Relaxed structures: SrAg4Sb2

Films of SrAg4Sb2 with (10-10) faces were cut to different thicknesses. Each has the bulk's composition, and bare surfaces. The in-plane lattice was held at the bulk's, and all atoms relaxed.

The (10-10) surface of SrAg4Sb2 (R-3m), 4.1 Å film, relaxed in r2SCAN (VASP):
21
Lattice="4.7483 0 0 0 25.3494 0 0 0 15.7045" pbc="T T F"
Ag 2.374 22.245 5.68
Sb 2.374 2.858 5.792
Sb 2.374 14.82 6.548
Ag 2.374 19.477 6.528
Sb 0 22.92 6.913
Ag 0 2.878 7.086
Ag 2.374 5.329 7.054
Sr 2.374 25.253 7.054
Ag 2.374 12.085 7.311
Ag 0 13.532 7.484
Sr 0 16.9 7.852
Ag 0 20.267 8.221
Ag 2.374 21.714 8.393
Ag 0 5.571 8.618
Ag 2.374 3.121 8.65
Sr 2.374 8.546 8.651
Sb 0 10.879 8.791
Ag 2.374 14.322 9.177
Sb 2.374 18.979 9.157
Sb 2.374 5.592 9.913
Ag 2.374 11.554 10.024

The (10-10) surface of SrAg4Sb2 (R-3m), 4.1 Å film, relaxed in PBEsol (VASP):
21
Lattice="4.6819 0 0 0 24.871 0 0 0 15.7045" pbc="T T F"
Ag 2.341 21.795 5.689
Sb 2.341 2.796 5.799
Sb 2.341 14.543 6.468
Ag 2.341 19.118 6.621
Sb 0 22.43 6.973
Ag 0 2.836 7.11
Ag 2.341 5.232 7.053
Sr 2.341 24.771 7.142
Ag 2.341 11.819 7.29
Ag 0 13.289 7.399
Sr 0 16.581 7.852
Ag 0 19.872 8.306
Ag 2.341 21.343 8.415
Ag 0 5.454 8.594
Sr 2.341 8.391 8.563
Ag 2.341 3.059 8.651
Sb 0 10.732 8.732
Ag 2.341 14.044 9.084
Sb 2.341 18.618 9.236
Sb 2.341 5.494 9.905
Ag 2.341 11.367 10.015

The (10-10) surface of SrAg4Sb2 (R-3m), 5.4 Å film, relaxed in r2SCAN (VASP):
28
Lattice="4.7483 0 0 0 25.3494 0 0 0 17.0568" pbc="T T F"
Sb 2.374 2.871 5.475
Sr 2.374 8.532 6.844
Ag 0 2.684 6.929
Ag 2.374 21.088 6.928
Ag 2.374 5.022 7.013
Sb 0 22.628 6.96
Sr 2.374 25.216 7.138
Ag 2.374 12.65 7.409
Sb 0 10.849 7.483
Sb 2.374 15.504 7.556
Ag 0 6.333 7.71
Ag 2.374 18.215 7.707
Ag 0 19.805 7.68
Ag 0 14.186 8.388
Ag 2.374 2.714 8.669
Ag 2.374 10.566 9.347
Ag 0 24.034 9.349
Ag 2.374 22.444 9.377
Sb 0 1.395 9.501
Ag 0 4.25 9.648
Sb 2.374 6.05 9.573
Sr 0 17.033 9.919
Ag 0 11.878 10.044
Ag 2.374 14.215 10.128
Sb 2.374 19.621 10.097
Ag 0 21.161 10.128
Sr 0 8.367 10.213
Sb 0 14.029 11.582

The (10-10) surface of SrAg4Sb2 (R-3m), 5.4 Å film, relaxed in PBEsol (VASP):
28
Lattice="4.6819 0 0 0 24.871 0 0 0 17.0568" pbc="T T F"
Sb 2.341 2.832 5.504
Sr 2.341 8.369 6.843
Ag 0 2.86 6.992
Ag 2.341 4.98 7
Ag 2.341 20.638 7.017
Sb 0 22.207 7.085
Ag 2.341 12.305 7.329
Sr 2.341 24.819 7.272
Sb 0 10.689 7.447
Sb 2.341 15.103 7.514
Ag 2.341 17.787 7.627
Ag 0 6.237 7.683
Ag 0 19.332 7.707
Ag 0 13.751 8.264
Ag 2.341 2.829 8.793
Ag 2.341 10.344 9.374
Ag 2.341 22.12 9.35
Ag 0 23.664 9.43
Sb 0 1.477 9.542
Sb 2.341 5.891 9.61
Ag 0 4.276 9.728
Sr 0 16.633 9.785
Sb 2.341 19.245 9.971
Ag 0 20.814 10.04
Ag 0 11.601 10.057
Ag 2.341 13.721 10.065
Sr 0 8.212 10.214
Sb 0 13.749 11.553

The (10-10) surface of SrAg4Sb2 (R-3m), 6.8 Å film, relaxed in r2SCAN (VASP):
35
Lattice="4.7483 0 0 0 25.3494 0 0 0 18.409" pbc="T T F"
Sb 2.374 14.725 6.113
Ag 2.374 19.472 6.247
Sb 2.374 2.285 6.512
Ag 2.374 22.291 6.514
Ag 0 13.402 6.772
Ag 2.374 4.972 6.907
Sr 2.374 8.482 6.92
Ag 2.374 12.031 7.077
Ag 0 20.466 7.379
Sr 0 16.709 7.612
Sb 0 10.555 7.691
Sb 0 23.227 7.69
Ag 0 2.615 7.879
Ag 0 5.678 8.215
Ag 2.374 14.548 8.841
Sb 2.374 18.862 8.915
Sr 2.374 0 9.205
Ag 2.374 3.476 9.218
Ag 2.374 21.873 9.191
Sb 2.374 6.487 9.494
Ag 2.374 10.801 9.568
Ag 0 19.671 10.194
Ag 0 22.734 10.53
Sb 0 2.122 10.719
Sb 0 14.795 10.718
Sr 0 8.641 10.797
Ag 0 4.883 11.03
Ag 2.374 13.318 11.332
Sr 2.374 16.868 11.489
Ag 2.374 20.378 11.502
Ag 0 11.947 11.637
Ag 2.374 3.059 11.895
Sb 2.374 23.064 11.897
Ag 2.374 5.877 12.162
Sb 2.374 10.624 12.296

The (10-10) surface of SrAg4Sb2 (R-3m), 6.8 Å film, relaxed in PBEsol (VASP):
35
Lattice="4.6819 0 0 0 24.871 0 0 0 18.409" pbc="T T F"
Sb 2.341 14.386 6.082
Ag 2.341 19.098 6.246
Sb 2.341 2.237 6.518
Ag 2.341 21.87 6.566
Ag 2.341 4.905 6.861
Sr 2.341 8.299 6.95
Ag 2.341 11.78 7.134
Ag 0 13.226 7.123
Ag 0 20.097 7.428
Sr 0 16.482 7.519
Sb 0 22.845 7.656
Sb 0 10.346 7.834
Ag 0 2.521 7.928
Ag 0 5.498 8.207
Ag 2.341 14.324 8.798
Sb 2.341 18.544 8.901
Sr 2.341 0 9.205
Ag 2.341 3.459 9.189
Ag 2.341 21.412 9.22
Sb 2.341 6.327 9.508
Ag 2.341 10.547 9.611
Ag 0 19.373 10.202
Ag 0 22.35 10.481
Sb 0 14.525 10.575
Sb 0 2.026 10.753
Sr 0 8.389 10.89
Ag 0 4.774 10.982
Ag 0 11.645 11.286
Ag 2.341 13.091 11.275
Sr 2.341 16.572 11.459
Ag 2.341 19.966 11.548
Ag 2.341 3.001 11.843
Sb 2.341 22.634 11.891
Ag 2.341 5.772 12.163
Sb 2.341 10.485 12.327
